Relaxed structures: WMoRu3Co3

In WMoRu3Co3, one Ru atom in 9 was replaced by Fe, Ni or Rh. All runs used one cell of 24 atoms, in which the atoms and the lattice relaxed.

WMoRu3Co3 (P-6m2), relaxed in r2SCAN:
{"group": "P-6m2", "cell": {"a": 5.308, "c": 4.184}, "sites": [["Co", "3k", 0.3289, 0.1644, 0.5], ["Mo", "1a", 0, 0, 0], ["Ru", "3j", 0.5056, 0.0112, 0], ["W", "1d", "1/3", "2/3", 0.5]]}

WMoRu3Co3 (P-6m2), relaxed in PBEsol:
{"group": "P-6m2", "cell": {"a": 5.286, "c": 4.171}, "sites": [["Co", "3k", 0.1645, 0.329, 0.5], ["Mo", "1a", 0, 0, 0], ["Ru", "3j", 0.0113, 0.5057, 0], ["W", "1f", "2/3", "1/3", 0.5]]}

WMoRu3Co3 (P-6m2), relaxed in r2SCAN+rVV10:
{"group": "P-6m2", "cell": {"a": 5.293, "c": 4.175}, "sites": [["Co", "3k", 0.3292, 0.1646, 0.5], ["Mo", "1a", 0, 0, 0], ["Ru", "3j", 0.5056, 0.0112, 0], ["W", "1d", "1/3", "2/3", 0.5]]}

WMoRu3Co3 (P-6m2), relaxed in HSE06:
{"group": "P-6m2", "cell": {"a": 5.286, "c": 4.151}, "sites": [["Co", "3k", 0.3354, 0.1677, 0.5], ["Mo", "1a", 0, 0, 0], ["Ru", "3j", 0.5044, 0.0088, 0], ["W", "1d", "1/3", "2/3", 0.5]]}

WMoRu3Co3 (P-6m2), relaxed in HSE12:
{"group": "P-6m2", "cell": {"a": 5.28, "c": 4.145}, "sites": [["Co", "3k", 0.169, 0.338, 0.5], ["Mo", "1a", 0, 0, 0], ["Ru", "3j", 0.0083, 0.5042, 0], ["W", "1f", "2/3", "1/3", 0.5]]}

Fe substituting for Ru in WMoRu3Co3 (P-6m2), 1 in 9, relaxed in r2SCAN:
24
Lattice="2.6407 -4.5701 4.1753 2.6407 4.5701 4.1753 -5.2815 0 4.1754" pbc="T T T"
Co 0 -1.501 2.088
Co -1.331 0.742 2.105
Ru -1.286 -2.288 4.175
Ru 1.28 -2.312 4.171
Mo -5.249 0.001 4.178
Mo -0.033 0.001 4.173
Fe -2.641 0.054 4.175
Ru 2.644 0.051 4.182
Ru -1.379 2.228 4.179
Ru 1.361 2.258 4.18
W -2.637 -1.493 6.25
Co -3.951 0.742 6.246
Co -1.33 0.745 6.246
Co -1.311 -3.825 6.28
Co 0 -1.509 6.266
W 2.641 -1.529 6.263
Co 1.294 0.754 6.263
W -0.004 3.077 6.276
Ru -1.262 -2.342 8.347
Ru 2.637 0.051 8.344
Mo 0 -0.001 8.351
Ru -1.355 2.282 8.351
Co 0 -1.509 10.436
Co -1.295 0.754 10.439

Fe substituting for Ru in WMoRu3Co3 (P-6m2), 1 in 9, relaxed in PBEsol:
24
Lattice="2.63 -4.553 4.1631 2.63 4.553 4.1631 -5.2601 0 4.1631" pbc="T T T"
Co 0 -1.496 2.082
Co -1.325 0.742 2.097
Ru -1.28 -2.282 4.162
Ru 1.275 -2.303 4.158
Mo -5.228 0.001 4.167
Mo -0.032 0.001 4.159
Fe -2.63 0.054 4.163
Ru 2.633 0.05 4.169
Ru -1.373 2.22 4.167
Ru 1.355 2.25 4.168
W -2.626 -1.488 6.229
Co 0.001 -1.504 6.246
W 2.63 -1.523 6.245
Co -3.935 0.742 6.229
Co -1.324 0.745 6.229
Co 1.291 0.75 6.244
Co -1.306 -3.808 6.261
W -0.004 3.065 6.261
Ru -1.257 -2.333 8.322
Mo 0 -0.001 8.326
Ru 2.627 0.05 8.32
Ru -1.35 2.27 8.327
Co -0.001 -1.504 10.406
Co -1.291 0.75 10.408

Fe substituting for Ru in WMoRu3Co3 (P-6m2), 1 in 9, relaxed in r2SCAN+rVV10:
24
Lattice="2.6333 -4.5575 4.1663 2.6333 4.5575 4.1663 -5.2666 0 4.1663" pbc="T T T"
Co 0 -1.499 2.083
Co -1.328 0.74 2.1
Ru -1.283 -2.282 4.166
Ru 1.276 -2.305 4.162
Mo -5.234 0 4.168
Mo -0.033 0 4.164
Fe -2.633 0.053 4.166
Ru 2.636 0.051 4.173
Ru -1.375 2.222 4.17
Ru 1.357 2.252 4.17
W -2.629 -1.488 6.236
W 2.633 -1.525 6.249
Co -3.939 0.74 6.233
Co -1.328 0.744 6.233
Co 1.292 0.752 6.249
Co -1.306 -3.813 6.266
Co 0 -1.506 6.252
W -0.004 3.069 6.262
Ru -1.258 -2.336 8.329
Mo 0 -0.001 8.333
Ru 2.63 0.051 8.325
Ru -1.351 2.275 8.333
Co 0 -1.506 10.413
Co -1.292 0.752 10.416

Fe substituting for Ru in WMoRu3Co3 (P-6m2), 1 in 9, relaxed in HSE06:
24
Lattice="2.6312 -4.5498 4.1428 2.6312 4.5498 4.1428 -5.2621 0 4.1426" pbc="T T T"
Co -1.344 0.746 2.091
Ru -1.29 -2.27 4.142
Ru 1.284 -2.296 4.137
Mo -5.231 -0.002 4.142
Fe -2.631 0.048 4.143
Mo -0.031 -0.002 4.143
Ru -1.362 2.227 4.147
Ru 1.347 2.254 4.148
Ru 2.632 0.043 4.151
Co -1.286 -3.802 6.232
W -2.627 -1.48 6.206
Co 0 -1.531 6.218
W 2.631 -1.52 6.214
Co -3.918 0.746 6.195
Co -1.345 0.748 6.196
Co 1.313 0.764 6.216
Co -2.631 3.019 6.211
Co 2.631 3.028 6.214
W -0.004 3.07 6.222
Ru -1.269 -2.323 8.282
Mo 0 -0.003 8.286
Ru 2.63 0.043 8.277
Ru -1.341 2.28 8.286
Co -1.313 0.764 10.355

Ni substituting for Ru in WMoRu3Co3 (P-6m2), 1 in 9, relaxed in r2SCAN:
24
Lattice="2.6468 -4.5601 4.178 2.6468 4.5601 4.178 -5.2946 0 4.1785" pbc="T T T"
Co 0 -1.49 2.089
Co -1.344 0.745 2.102
Ru -1.291 -2.277 4.171
Ru 1.282 -2.305 4.168
Ni -2.647 0.038 4.178
Mo -0.006 0.01 4.172
Ru -1.379 2.225 4.181
Ru 1.365 2.256 4.188
Co -1.314 -3.812 6.283
W -2.642 -1.508 6.283
Co 0 -1.511 6.268
W 2.647 -1.526 6.267
Co -3.951 0.745 6.254
Co -1.334 0.748 6.252
Co 1.296 0.748 6.265
W -0.006 3.052 6.252
Ru 2.634 0.05 8.343
Mo -2.642 -4.55 8.362
Ru -1.269 -2.335 8.354
Mo -0.001 0.005 8.356
Ru -2.635 0.05 8.37
Ru -1.357 2.283 8.364
Co -0.001 -1.511 10.445
Co -1.297 0.748 10.448

Ni substituting for Ru in WMoRu3Co3 (P-6m2), 1 in 9, relaxed in PBEsol:
24
Lattice="2.636 -4.5446 4.1644 2.636 4.5446 4.1644 -5.2729 0 4.165" pbc="T T T"
Co 0 -1.487 2.082
Co -1.336 0.744 2.094
Ru -1.285 -2.272 4.158
Ru 1.276 -2.297 4.154
Ni -2.637 0.038 4.165
Mo -0.007 0.009 4.159
Ru -1.373 2.22 4.168
Ru 1.359 2.248 4.175
Co 0.001 -1.505 6.247
W 2.636 -1.521 6.247
Co -3.937 0.744 6.236
Co -1.326 0.747 6.233
Co 1.293 0.745 6.244
W -0.007 3.042 6.234
Co -1.311 -3.797 6.26
W -2.631 -1.502 6.26
Mo -2.63 -4.536 8.335
Ru -1.264 -2.325 8.326
Mo -0.001 0.004 8.329
Ru -2.626 0.05 8.34
Ru 2.625 0.05 8.318
Ru -1.352 2.272 8.336
Co -0.002 -1.505 10.411
Co -1.294 0.745 10.414

Ni substituting for Ru in WMoRu3Co3 (P-6m2), 1 in 9, relaxed in r2SCAN+rVV10:
24
Lattice="2.6395 -4.5479 4.1681 2.6395 4.5479 4.1681 -5.2799 0 4.1686" pbc="T T T"
Co 0 -1.487 2.084
Co -1.341 0.744 2.098
Ru -1.287 -2.271 4.161
Ru 1.278 -2.298 4.158
Ni -2.64 0.037 4.168
Mo -0.007 0.01 4.163
Ru -1.375 2.219 4.171
Ru 1.361 2.249 4.178
Co -3.939 0.744 6.239
Co -1.331 0.747 6.237
Co 1.294 0.747 6.25
W -0.006 3.044 6.238
Co -1.31 -3.801 6.268
W -2.634 -1.504 6.267
Co 0 -1.507 6.253
W 2.639 -1.522 6.252
Mo -2.634 -4.538 8.342
Ru -1.266 -2.329 8.334
Ru -2.628 0.05 8.35
Mo -0.001 0.005 8.337
Ru 2.627 0.05 8.323
Ru -1.354 2.277 8.344
Co -0.001 -1.507 10.42
Co -1.295 0.747 10.423

Ni substituting for Ru in WMoRu3Co3 (P-6m2), 1 in 9, relaxed in HSE06:
24
Lattice="2.6378 -4.5386 4.147 2.6378 4.5386 4.147 -5.2777 0 4.1482" pbc="T T T"
Co 0 -1.504 2.074
Ru -1.297 -2.262 4.146
Ru 1.287 -2.294 4.145
Ni -2.639 0.031 4.148
Mo 0.005 0.006 4.144
Ru -1.364 2.218 4.15
Ru 1.35 2.244 4.15
Mo 2.632 -4.533 4.151
Co -1.286 -3.783 6.238
Co 1.273 -3.787 6.236
W -2.633 -1.503 6.245
Co -0.004 -1.522 6.224
W 2.638 -1.517 6.221
Co -3.913 0.752 6.206
Co -1.355 0.756 6.204
Co 1.319 0.765 6.22
Co 3.956 0.765 6.221
Co -2.636 3.016 6.219
W -0.008 3.036 6.198
Ru -1.277 -2.321 8.293
Ru -2.626 0.039 8.313
Mo -0.001 0.006 8.295
Ru 2.624 0.039 8.277
Ru -1.344 2.276 8.296

Rh substituting for Ru in WMoRu3Co3 (P-6m2), 1 in 9, relaxed in r2SCAN:
24
Lattice="2.6569 -4.5931 4.1813 2.6569 4.5931 4.1813 -5.3141 0 4.1815" pbc="T T T"
Co 0 -1.504 2.091
Co -1.315 0.758 2.092
Co 1.314 0.758 2.09
Ru -1.285 -2.321 4.181
Ru 1.284 -2.323 4.18
Rh -2.657 0.048 4.181
Mo 0.015 0.004 4.181
Ru -1.372 2.269 4.182
Ru 1.373 2.27 4.183
W -2.656 -1.539 6.287
Co 0 -1.511 6.269
W 2.657 -1.53 6.272
Co -1.312 0.759 6.27
Co 1.31 0.754 6.271
W -0.001 3.054 6.257
Ru -1.285 -2.324 8.362
Mo 0 0.002 8.363
Mo 5.299 0.004 8.363
Ru -2.653 0.051 8.366
Ru 2.652 0.051 8.36
Ru -1.372 2.272 8.364
Co -0.001 -1.511 10.456
Co -1.31 0.754 10.455
Co 1.312 0.759 10.456

Rh substituting for Ru in WMoRu3Co3 (P-6m2), 1 in 9, relaxed in PBEsol:
24
Lattice="2.6454 -4.5745 4.1691 2.6454 4.5745 4.1691 -5.2911 0 4.1693" pbc="T T T"
Co 0 -1.5 2.085
Co -1.309 0.755 2.085
Co 1.309 0.755 2.084
Ru -1.279 -2.312 4.168
Ru 1.278 -2.314 4.167
Rh -2.646 0.048 4.169
Mo 0.014 0.003 4.168
Ru -1.367 2.261 4.17
Ru 1.367 2.261 4.171
W -0.001 3.043 6.241
W -2.645 -1.531 6.266
Co 0.001 -1.506 6.251
W 2.645 -1.524 6.254
Co -1.306 0.756 6.252
Co 1.305 0.751 6.252
Ru -1.279 -2.314 8.337
Mo 0 0.001 8.338
Mo 5.277 0.003 8.339
Ru -2.642 0.051 8.341
Ru 2.641 0.051 8.336
Ru -1.367 2.262 8.339
Co -0.001 -1.506 10.426
Co -1.305 0.751 10.424
Co 1.306 0.756 10.425

Rh substituting for Ru in WMoRu3Co3 (P-6m2), 1 in 9, relaxed in r2SCAN+rVV10:
24
Lattice="2.6491 -4.58 4.1724 2.6491 4.58 4.1724 -5.2986 0 4.1726" pbc="T T T"
Co 0 -1.502 2.086
Co -1.312 0.756 2.087
Co 1.312 0.756 2.085
Ru -1.282 -2.315 4.172
Ru 1.28 -2.316 4.171
Rh -2.649 0.047 4.173
Mo 0.015 0.003 4.172
Ru -1.368 2.263 4.173
Ru 1.369 2.264 4.174
W -0.001 3.046 6.245
W -2.648 -1.534 6.273
Co 0 -1.508 6.256
W 2.649 -1.526 6.259
Co -1.31 0.757 6.256
Co 1.307 0.753 6.257
Ru -1.281 -2.317 8.344
Mo 0 0.002 8.345
Mo 5.283 0.003 8.346
Ru -2.645 0.05 8.348
Ru 2.645 0.05 8.342
Ru -1.368 2.265 8.346
Co -0.001 -1.508 10.434
Co -1.308 0.753 10.433
Co 1.309 0.757 10.434

Rh substituting for Ru in WMoRu3Co3 (P-6m2), 1 in 9, relaxed in HSE06:
24
Lattice="2.6468 -4.5746 4.1491 2.6468 4.5746 4.1491 -5.2939 0 4.1493" pbc="T T T"
Rh -2.647 0.035 4.149
Mo 0.02 0.002 4.149
Ru -1.357 2.262 4.149
Ru 1.357 2.264 4.148
Ru -1.292 -2.307 4.151
Ru 1.289 -2.311 4.151
Co -1.311 -3.803 6.227
Co 1.307 -3.805 6.225
W -2.646 -1.534 6.241
Co -0.001 -1.53 6.222
W 2.647 -1.523 6.224
Co -3.954 0.769 6.222
Co -1.336 0.772 6.221
Co 1.331 0.77 6.222
Co 3.962 0.77 6.225
Co -2.646 3.045 6.225
W -0.001 3.04 6.206
Co 2.647 3.048 6.224
Ru -1.29 -2.312 8.298
Ru -2.643 0.038 8.302
Mo 0 0.004 8.298
Ru 2.643 0.038 8.295
Mo 5.274 0.002 8.298
Ru -1.355 2.268 8.296

Rh substituting for Ru in WMoRu3Co3 (P-6m2), 1 in 9, relaxed in HSE12:
24
Lattice="2.6429 -4.5691 4.144 2.6429 4.5691 4.144 -5.2863 0 4.1443" pbc="T T T"
Ru -1.294 -2.303 4.148
Ru 1.29 -2.308 4.147
Rh -2.643 0.031 4.144
Mo 0.023 0.002 4.143
Ru -1.353 2.26 4.145
Ru 1.352 2.261 4.141
Co -1.296 -3.793 6.22
Co 1.291 -3.795 6.219
W -2.643 -1.535 6.235
Co -0.002 -1.537 6.215
W 2.643 -1.522 6.216
Co -3.935 0.774 6.214
Co -1.348 0.776 6.212
Co 1.34 0.776 6.215
Co 3.946 0.776 6.217
Co -2.642 3.033 6.218
W -0.001 3.034 6.197
Co 2.643 3.034 6.216
Ru -1.29 -2.309 8.288
Ru -2.639 0.034 8.292
Mo 0 0.007 8.288
Ru 2.638 0.034 8.284
Mo 5.263 0.002 8.29
Ru -1.349 2.266 8.285
